Relaxed structures: TaNbV2O10

A uniaxial stress strained TaNbV2O10 along [010]. Positive strain is tensile. Indices refer to the conventional cell of the ordered crystal (Pm). The atoms and the rest of the lattice relaxed, so that the only stress is the imposed one.

TaNbV2O10 (Pm), -2% uniaxial strain along [010], relaxed in PBE (VASP):
{"group": "Pm", "cell": {"a": 4.034, "b": 3.659, "c": 12.59, "beta": 90.08}, "sites": [["Nb", "1b", 0.065, 0.5, 0.6341], ["O", "1a", 0.006, 0, 0.3146], ["O", "1a", 0.4889, 0, 0.8645], ["O", "1a", 0.503, 0, 0.155], ["O", "1a", 0.9903, 0, 0.0165], ["O", "1a", 0.994, 0, 0.6841], ["O", "1b", 0.0051, 0.5, 0.8159], ["O", "1b", 0.0077, 0.5, 0.4839], ["O", "1b", 0.4962, 0.5, 0.3456], ["O", "1b", 0.5072, 0.5, 0.6354], ["O", "1b", 0.9937, 0.5, 0.186], ["Ta", "1a", 0.9435, 0, 0.8648], ["V", "1a", 0.9002, 0, 0.1552], ["V", "1b", 0.099, 0.5, 0.3444]]}

TaNbV2O10 (Pm), -1% uniaxial strain along [010], relaxed in PBE (VASP):
{"group": "Pm", "cell": {"a": 4.028, "b": 3.696, "c": 12.519, "beta": 90.16}, "sites": [["Nb", "1b", 0.0649, 0.5, 0.635], ["O", "1a", 0.0084, 0, 0.3149], ["O", "1a", 0.4881, 0, 0.8633], ["O", "1a", 0.5029, 0, 0.1555], ["O", "1a", 0.9906, 0, 0.0164], ["O", "1a", 0.9965, 0, 0.6837], ["O", "1b", 0.0023, 0.5, 0.8165], ["O", "1b", 0.0073, 0.5, 0.484], ["O", "1b", 0.4964, 0.5, 0.3451], ["O", "1b", 0.5079, 0.5, 0.6366], ["O", "1b", 0.9916, 0.5, 0.1858], ["Ta", "1a", 0.9437, 0, 0.8637], ["V", "1a", 0.9006, 0, 0.1558], ["V", "1b", 0.0988, 0.5, 0.3437]]}

TaNbV2O10 (Pm), +1% uniaxial strain along [010], relaxed in PBE (VASP):
{"group": "Pm", "cell": {"a": 4.018, "b": 3.771, "c": 12.39, "beta": 90.29}, "sites": [["Nb", "1b", 0.0639, 0.5, 0.6368], ["O", "1a", 0.0001, 0, 0.6828], ["O", "1a", 0.0123, 0, 0.3153], ["O", "1a", 0.4876, 0, 0.861], ["O", "1a", 0.5032, 0, 0.1564], ["O", "1a", 0.992, 0, 0.0162], ["O", "1b", 0.0057, 0.5, 0.4843], ["O", "1b", 0.4963, 0.5, 0.3443], ["O", "1b", 0.508, 0.5, 0.6389], ["O", "1b", 0.9882, 0.5, 0.1854], ["O", "1b", 0.9982, 0.5, 0.8178], ["Ta", "1a", 0.9447, 0, 0.8617], ["V", "1a", 0.9019, 0, 0.1569], ["V", "1b", 0.0977, 0.5, 0.3423]]}

TaNbV2O10 (Pm), +2% uniaxial strain along [010], relaxed in PBE (VASP):
{"group": "Pm", "cell": {"a": 4.014, "b": 3.808, "c": 12.329, "beta": 90.35}, "sites": [["Nb", "1b", 0.0633, 0.5, 0.6376], ["O", "1a", 0.0014, 0, 0.6822], ["O", "1a", 0.0139, 0, 0.3155], ["O", "1a", 0.4877, 0, 0.8599], ["O", "1a", 0.5036, 0, 0.1567], ["O", "1a", 0.9929, 0, 0.0161], ["O", "1b", 0.0047, 0.5, 0.4845], ["O", "1b", 0.4961, 0.5, 0.3439], ["O", "1b", 0.5078, 0.5, 0.64], ["O", "1b", 0.9869, 0.5, 0.1852], ["O", "1b", 0.9967, 0.5, 0.8186], ["Ta", "1a", 0.9454, 0, 0.8607], ["V", "1a", 0.9027, 0, 0.1575], ["V", "1b", 0.0971, 0.5, 0.3416]]}

TaNbV2O10 (Pm), +2% uniaxial strain along [010], other dimensions held, relaxed in PBE (VASP):
{"group": "Pm", "cell": {"a": 4.023, "b": 3.808, "c": 12.453, "beta": 90.23}, "sites": [["Nb", "1b", 0.0608, 0.5, 0.637], ["O", "1a", 0.0004, 0, 0.6827], ["O", "1a", 0.0125, 0, 0.3147], ["O", "1a", 0.4905, 0, 0.8605], ["O", "1a", 0.5068, 0, 0.1563], ["O", "1a", 0.9928, 0, 0.0158], ["O", "1b", 0.005, 0.5, 0.4847], ["O", "1b", 0.493, 0.5, 0.3443], ["O", "1b", 0.5045, 0.5, 0.6394], ["O", "1b", 0.9885, 0.5, 0.186], ["O", "1b", 0.9977, 0.5, 0.8184], ["Ta", "1a", 0.9474, 0, 0.8612], ["V", "1a", 0.9051, 0, 0.1567], ["V", "1b", 0.0949, 0.5, 0.3422]]}
